Relaxed structures: Zr2TaMoC4

One point defect at a time was put into Zr2TaMoC4: Mo-on-Zr antisite (site 1 of 2); Ta-on-Mo antisite; H interstitial. The perfect cell has 32 atoms. Its lattice was held, and the atoms relaxed.

Zr2TaMoC4 (P1), relaxed in r2SCAN:
32
Lattice="-5.3367 4.8252 -0.0102 -4.3773 -1.6089 -5.4916 -6.2968 -1.6087 5.4708" pbc="T T T"
C -5.816 -0.001 -4.813
Mo -7.256 1.612 -4.097
C -8.681 0 -3.529
C -8.681 3.217 -3.529
Zr -4.836 -0.002 -2.78
Zr -10.173 1.606 -2.79
C -6.312 -1.609 -2.049
C -6.312 1.608 -2.049
Zr -7.789 0 -1.368
Zr -13.126 1.608 -1.378
Zr -7.789 3.217 -1.368
C -9.276 -1.609 -0.628
C -3.939 0 -0.617
C -9.276 1.608 -0.628
Ta -5.38 -1.612 -0.035
Ta -10.717 -0.004 -0.045
Ta -0.043 -0.004 -0.024
Ta -5.38 1.605 -0.035
C -6.776 -0.001 0.668
C -12.113 1.608 0.658
C -6.776 3.216 0.668
Mo -8.216 -1.604 1.384
Mo -2.879 0.004 1.394
Mo -8.216 1.613 1.384
C -9.641 0 1.952
C -9.641 3.217 1.952
Zr -5.796 -0.002 2.702
Zr -11.133 1.606 2.691
C -7.272 -1.609 3.432
C -7.272 1.608 3.432
Zr -8.749 0 4.113
C -10.236 1.608 4.854

Zr2TaMoC4 (P1), relaxed in PBEsol:
32
Lattice="-5.3 4.7875 -0.0076 -4.3444 -1.5961 -5.4477 -6.2559 -1.5959 5.4323" pbc="T T T"
C -5.785 0 -4.769
Mo -7.201 1.599 -4.064
C -8.615 0 -3.498
C -8.615 3.192 -3.498
Zr -4.8 -0.001 -2.752
Zr -10.1 1.595 -2.76
C -6.27 -1.596 -2.042
C -6.27 1.596 -2.042
Zr -7.736 0 -1.355
Zr -13.036 1.596 -1.363
Zr -7.736 3.192 -1.355
C -9.208 -1.596 -0.614
C -3.907 0 -0.607
C -9.207 1.595 -0.614
Ta -5.342 -1.599 -0.03
Ta -10.642 -0.003 -0.038
Ta -0.042 -0.003 -0.023
Ta -5.342 1.593 -0.03
C -6.74 0 0.671
C -12.04 1.596 0.664
C -6.74 3.192 0.671
Mo -8.156 -1.592 1.376
Mo -2.856 0.004 1.383
Mo -8.156 1.599 1.376
C -9.571 0 1.942
C -9.571 3.192 1.942
Zr -5.756 -0.001 2.688
Zr -11.056 1.595 2.68
C -7.226 -1.596 3.398
C -7.226 1.596 3.398
Zr -8.692 0 4.085
C -10.163 1.595 4.826

A neutral Mo-on-Zr antisite (site 1 of 2) in Zr2TaMoC4 (P1), 32-atom cell, relaxed in r2SCAN:
32
Lattice="-5.3367 4.8252 -0.0102 -4.3773 -1.6089 -5.4916 -6.2968 -1.6087 5.4708" pbc="T T T"
Ta -4.4 -1.608 -5.453
C -5.774 -0.005 -4.832
Mo -7.178 1.43 -4.082
C -8.704 0.003 -3.51
C -8.719 3.266 -3.53
Mo -5.022 0.012 -2.834
Zr -10.176 1.628 -2.788
C -6.286 -1.576 -2.066
C -6.295 1.581 -2.059
Zr -7.779 0.009 -1.368
Zr -13.108 1.607 -1.38
Zr -7.8 3.23 -1.397
C -3.957 -0.002 -0.658
C -9.261 -1.606 -0.615
C -9.275 1.612 -0.623
Ta -5.352 -1.572 -0.018
Ta -10.693 -0.006 -0.022
Ta -5.353 1.578 -0.031
C -6.755 -0.004 0.666
C -12.117 1.578 0.671
C -6.802 3.223 0.683
Mo -8.173 1.535 1.339
Mo -8.266 -1.487 1.357
Mo -2.816 0.161 1.459
C -9.641 3.219 1.945
C -9.699 -0.058 1.982
Zr -5.79 -0.006 2.718
Zr -11.143 1.579 2.677
C -7.276 -1.61 3.407
C -7.278 1.606 3.423
Zr -8.757 -0.022 4.109
C -10.23 1.602 4.861

A neutral Mo-on-Zr antisite (site 1 of 2) in Zr2TaMoC4 (P1), 32-atom cell, relaxed in PBEsol:
32
Lattice="-5.3 4.7875 -0.0076 -4.3444 -1.5961 -5.4477 -6.2559 -1.5959 5.4323" pbc="T T T"
Ta -4.376 -1.589 -5.424
C -5.743 -0.002 -4.778
Mo -7.138 1.45 -4.057
C -8.639 0.005 -3.481
C -8.646 3.241 -3.498
Mo -4.959 0.011 -2.792
Zr -10.103 1.616 -2.76
C -6.243 -1.563 -2.056
C -6.25 1.569 -2.047
Zr -7.724 0.008 -1.361
Zr -13.017 1.6 -1.366
Zr -7.743 3.196 -1.381
C -3.925 -0.004 -0.656
C -9.195 -1.593 -0.606
C -9.209 1.598 -0.611
Ta -5.326 -1.568 -0.023
Ta -10.623 -0.009 -0.014
Ta -5.32 1.569 -0.025
C -6.72 -0.002 0.667
C -12.052 1.576 0.681
C -6.769 3.193 0.684
Mo -8.121 1.532 1.343
Mo -8.189 -1.499 1.356
Mo -2.807 0.133 1.432
C -9.561 3.192 1.93
C -9.629 -0.058 1.978
Zr -5.747 -0.002 2.698
Zr -11.063 1.569 2.673
C -7.225 -1.598 3.382
C -7.23 1.593 3.393
Zr -8.698 -0.018 4.085
C -10.159 1.595 4.833

A neutral Ta-on-Mo antisite in Zr2TaMoC4 (P1), 32-atom cell, relaxed in r2SCAN:
32
Lattice="-5.3367 4.8252 -0.0102 -4.3773 -1.6089 -5.4916 -6.2968 -1.6087 5.4708" pbc="T T T"
C -5.817 -0.005 -4.816
Mo -7.272 1.575 -4.124
C -8.69 -0.005 -3.53
C -8.69 3.222 -3.52
Zr -4.854 -0.001 -2.776
Zr -10.179 1.603 -2.789
C -6.307 -1.61 -2.052
C -6.306 1.605 -2.044
Zr -7.784 0.013 -1.39
Zr -13.118 1.603 -1.397
Zr -7.795 3.211 -1.358
C -9.26 -1.614 -0.62
C -3.945 0 -0.613
C -9.278 1.612 -0.625
Ta -10.719 0.01 -0.05
Ta -5.374 -1.607 -0.039
Ta -5.366 1.602 -0.024
Ta -5.379 4.808 0.005
C -6.786 -0.007 0.666
C -12.118 1.612 0.663
C -6.769 3.224 0.668
Ta -8.236 -1.604 1.36
Mo -2.879 -0.013 1.4
Mo -8.177 1.661 1.387
C -9.652 -0.004 1.955
C -9.643 3.219 1.952
Zr -5.787 0.009 2.707
Zr -11.124 1.602 2.705
C -7.286 -1.607 3.4
C -7.268 1.609 3.442
Zr -8.749 0 4.126
C -10.23 1.607 4.844

A neutral Ta-on-Mo antisite in Zr2TaMoC4 (P1), 32-atom cell, relaxed in PBEsol:
32
Lattice="-5.3 4.7875 -0.0076 -4.3444 -1.5961 -5.4477 -6.2559 -1.5959 5.4323" pbc="T T T"
C -5.784 -0.004 -4.77
Mo -7.215 1.577 -4.079
C -8.622 -0.005 -3.5
C -8.624 3.191 -3.485
Zr -10.103 1.59 -2.759
Zr -4.811 -0.002 -2.748
C -6.266 -1.597 -2.046
C -6.265 1.595 -2.038
Zr -7.732 0.009 -1.375
Zr -13.029 1.59 -1.378
Zr -7.74 3.188 -1.345
C -9.198 -1.602 -0.617
C -3.912 0.001 -0.602
C -9.209 1.597 -0.612
Ta -5.339 -1.595 -0.034
Ta -10.643 0.005 -0.04
Ta -5.334 1.593 -0.024
Ta -5.337 4.775 -0.002
C -6.746 -0.001 0.666
C -12.042 1.595 0.666
C -6.734 3.198 0.673
Ta -8.173 -1.593 1.356
Mo -2.857 -0.01 1.387
Mo -8.131 1.631 1.377
C -9.583 0.004 1.946
C -9.574 3.194 1.941
Zr -5.748 0.008 2.691
Zr -11.048 1.593 2.691
C -7.233 -1.593 3.383
C -7.225 1.595 3.405
Zr -8.692 0.001 4.096
C -10.157 1.597 4.817

A neutral H interstitial in Zr2TaMoC4 (P1), 32-atom cell, relaxed in r2SCAN:
33
Lattice="-5.3367 4.8252 -0.0102 -4.3773 -1.6089 -5.4916 -6.2968 -1.6087 5.4708" pbc="T T T"
C -5.807 0.051 -4.829
Mo -7.202 1.924 -4.146
C -8.721 0.048 -3.555
H -7.592 0.031 -3.535
C -8.709 3.288 -3.528
Zr -4.844 0.048 -2.802
Zr -10.172 1.665 -2.789
C -6.312 -1.562 -2.083
C -6.306 1.665 -2.093
Zr -13.109 1.664 -1.404
Zr -7.775 3.263 -1.398
Zr -7.793 0.039 -1.324
C -9.258 1.651 -0.652
C -9.274 -1.561 -0.644
C -3.918 0.034 -0.611
Ta -5.414 1.686 -0.056
Ta -5.361 -1.586 -0.026
Ta -10.677 0.045 -0.05
C -6.765 0.052 0.65
C -12.068 1.678 0.622
C -6.735 3.244 0.633
Mo -2.837 -0.231 1.311
Mo -8.195 -1.658 1.391
Mo -8.213 1.745 1.36
C -9.617 0.044 1.932
C -9.663 3.254 1.955
Zr -5.827 0.042 2.68
Zr -11.108 1.663 2.679
C -7.267 -1.555 3.416
C -7.252 1.653 3.419
Zr -8.744 0.055 4.109
C -10.209 1.673 4.856
Ta -6.304 -1.552 5.409

A neutral H interstitial in Zr2TaMoC4 (P1), 32-atom cell, relaxed in PBEsol:
33
Lattice="-5.3 4.7875 -0.0076 -4.3444 -1.5961 -5.4477 -6.2559 -1.5959 5.4323" pbc="T T T"
C -5.795 0.048 -4.78
Mo -7.159 1.883 -4.118
C -8.634 0.047 -3.531
H -7.477 0.035 -3.455
C -8.645 3.264 -3.5
Zr -4.807 0.048 -2.775
Zr -10.097 1.651 -2.765
C -6.268 -1.549 -2.07
C -6.266 1.651 -2.081
Zr -13.022 1.652 -1.391
Zr -7.724 3.236 -1.385
Zr -7.742 0.041 -1.313
C -9.208 -1.548 -0.631
C -3.892 0.036 -0.61
C -9.193 1.641 -0.639
Ta -10.616 0.049 -0.051
Ta -5.368 1.667 -0.052
Ta -5.324 -1.571 -0.029
C -11.999 1.666 0.626
C -6.699 3.217 0.634
C -6.735 0.051 0.658
Mo -2.814 -0.2 1.306
Mo -8.14 -1.624 1.372
Mo -8.153 1.717 1.359
C -9.547 0.045 1.919
C -9.594 3.228 1.943
Zr -5.778 0.04 2.669
Zr -11.036 1.649 2.666
C -7.223 -1.544 3.383
C -7.208 1.64 3.385
Zr -8.688 0.054 4.077
C -10.143 1.657 4.819
Ta -6.27 -1.546 5.377
